Relaxed structures: Ge3Bi2S6

One point defect at a time was put into Ge3Bi2S6: S vacancy (site 1 of 6); Bi interstitial. The perfect cell has 33 atoms. Its lattice was held, and the atoms relaxed.

Ge3Bi2S6 (R3m), relaxed in rVV10:
{"group": "R3m", "cell": {"a": 3.907, "c": 60.538}, "sites": [["Bi", "3a", 0, 0, 0.0002], ["Bi", "3a", 0, 0, 0.2686], ["Ge", "3a", 0, 0, 0.4552], ["Ge", "3a", 0, 0, 0.5377], ["Ge", "3a", 0, 0, 0.7305], ["S", "3a", 0, 0, 0.0839], ["S", "3a", 0, 0, 0.185], ["S", "3a", 0, 0, 0.3603], ["S", "3a", 0, 0, 0.6349], ["S", "3a", 0, 0, 0.808], ["S", "3a", 0, 0, 0.9091]]}

A neutral S vacancy (site 1 of 6) in Ge3Bi2S6 (R3m), 33-atom cell, relaxed in r2SCAN+rVV10:
32
Lattice="-5.7157 -3.3 0 0 -6.6 0 1.9052 1.1 20.1133" pbc="T T T"
Bi -2.012 -3.362 0.046
S -3.744 -4.361 1.831
S 0.058 -4.299 1.958
S -1.789 -1.1 1.958
Bi -3.747 -8.741 3.839
Bi -1.823 -5.474 3.839
Bi 0.067 -2.161 3.911
S -3.704 -6.556 5.484
S 0.091 -6.53 5.484
S -1.814 -3.247 5.462
Ge -3.715 -4.345 7.727
Ge 0.106 -4.338 7.73
Ge -1.799 -1.039 7.73
S -1.811 -5.441 8.899
S -3.712 -2.148 8.899
S 0.114 -2.134 8.923
S -3.745 -6.681 11.806
S -0.037 -6.503 11.806
S -2.007 -3.359 11.807
Ge -3.843 -4.419 12.977
Ge -0.026 -4.403 12.993
Ge -1.921 -1.121 12.993
S -2.04 -5.527 15.183
S -3.901 -2.303 15.183
Ge -3.91 -6.714 16.302
Ge -0.149 -6.629 16.302
Ge -2.142 -3.437 16.462
S -2.355 -7.535 17.999
S -0.082 -4.872 17.999
S -3.652 -4.308 18.3
Bi -1.836 -5.645 19.918
Bi 1.815 -5.367 19.918

A neutral S vacancy (site 1 of 6) in Ge3Bi2S6 (R3m), 33-atom cell, relaxed in rVV10:
32
Lattice="-5.8607 -3.3837 0 0 -6.7674 0 1.9536 1.1279 20.1792" pbc="T T T"
Bi -2.053 -3.441 0.016
S -3.852 -4.48 1.872
S 0.04 -4.426 1.954
S -1.86 -1.136 1.954
Bi -3.868 -8.975 3.884
Bi -1.892 -5.63 3.884
Bi 0.046 -2.229 3.931
S -3.824 -6.728 5.525
S 0.076 -6.715 5.525
S -1.887 -3.345 5.499
Ge -3.835 -4.47 7.815
Ge 0.08 -4.463 7.817
Ge -1.871 -1.083 7.817
S -1.881 -5.597 8.992
S -3.835 -2.214 8.992
S 0.089 -2.205 9.018
S -3.831 -6.827 11.727
S -0.013 -6.672 11.727
S -2.014 -3.419 11.722
Ge -1.957 -7.896 12.922
Ge -3.9 -4.507 12.903
Ge -0.002 -4.514 12.922
S -2.063 -5.655 15.186
S -3.975 -2.343 15.186
Ge -3.943 -6.885 16.367
Ge -0.12 -6.739 16.367
Ge -2.207 -3.53 16.494
S -2.344 -7.742 18.122
S -0.063 -4.926 18.122
S -3.794 -4.446 18.404
Bi -1.897 -5.744 20.043
Bi 1.891 -5.538 20.043

A neutral Bi interstitial in Ge3Bi2S6 (R3m), 33-atom cell, relaxed in r2SCAN+rVV10:
34
Lattice="-5.7157 -3.3 0 0 -6.6 0 1.9052 1.1 20.1133" pbc="T T T"
S 0.028 -4.384 1.404
S -3.82 -4.391 1.992
S -1.902 -1.113 1.992
Bi -3.976 -8.703 3.796
Bi -1.755 -5.413 3.814
Bi 0.001 -2.392 3.796
S -1.988 -3.255 5.538
S -0.002 -0.094 5.538
S -3.716 -6.545 5.554
Ge -0.017 -4.41 7.079
Ge -1.915 -7.68 7.387
Ge -3.798 -4.419 7.387
S -3.85 -8.771 8.571
S -1.847 -5.466 8.566
S 0.005 -2.249 8.571
Bi 0.073 -4.358 10.368
S -3.683 -6.526 11.918
S -1.921 -3.3 12.072
S -0.008 -0.014 12.072
Ge -1.949 -7.698 13.195
Ge -3.831 -4.439 13.195
Ge -0.113 -4.465 13.614
S -1.812 -5.446 15.162
S -3.838 -2.22 15.195
S -0.031 -2.214 15.195
Ge -3.9 -6.651 16.527
Ge -1.909 -3.291 16.486
Ge 0.005 -0.008 16.486
S -1.961 -7.658 18.247
S -3.802 -4.469 18.247
S 0.097 -4.344 18.178
Bi -1.834 -5.459 19.975
Bi -3.818 -2.295 19.995
Bi -0.086 -2.159 19.995

A neutral Bi interstitial in Ge3Bi2S6 (R3m), 33-atom cell, relaxed in rVV10:
34
Lattice="-5.8607 -3.3837 0 0 -6.7674 0 1.9536 1.1279 20.1792" pbc="T T T"
S 0.035 -4.491 1.482
S -3.914 -4.507 1.967
S -1.953 -1.136 1.967
Bi -4.057 -8.937 3.802
Bi -1.81 -5.556 3.811
Bi 0 -2.429 3.802
S -3.814 -6.713 5.516
S -2.044 -3.338 5.516
S -0.006 -0.101 5.516
Ge -0.023 -4.525 7.117
Ge -1.96 -7.882 7.466
Ge -3.899 -4.523 7.466
S -3.945 -9.004 8.627
S -1.897 -5.607 8.626
S -0.002 -2.298 8.627
Bi 0.062 -4.476 10.412
S -3.782 -6.695 11.917
S -1.975 -3.386 12.06
S -0.013 -0.017 12.06
Ge -2.002 -7.898 13.187
Ge -3.934 -4.552 13.187
Ge -0.121 -4.582 13.633
S -1.869 -5.591 15.213
S -3.927 -2.269 15.236
S -0.021 -2.267 15.236
Ge -1.963 -3.371 16.531
Ge 0.006 -0.014 16.531
Ge -3.99 -6.815 16.57
S 0.103 -4.452 18.295
S -1.995 -7.854 18.362
S -3.892 -4.568 18.362
Bi -1.889 -5.602 20.072
Bi -3.914 -2.326 20.084
Bi -0.064 -2.227 20.084
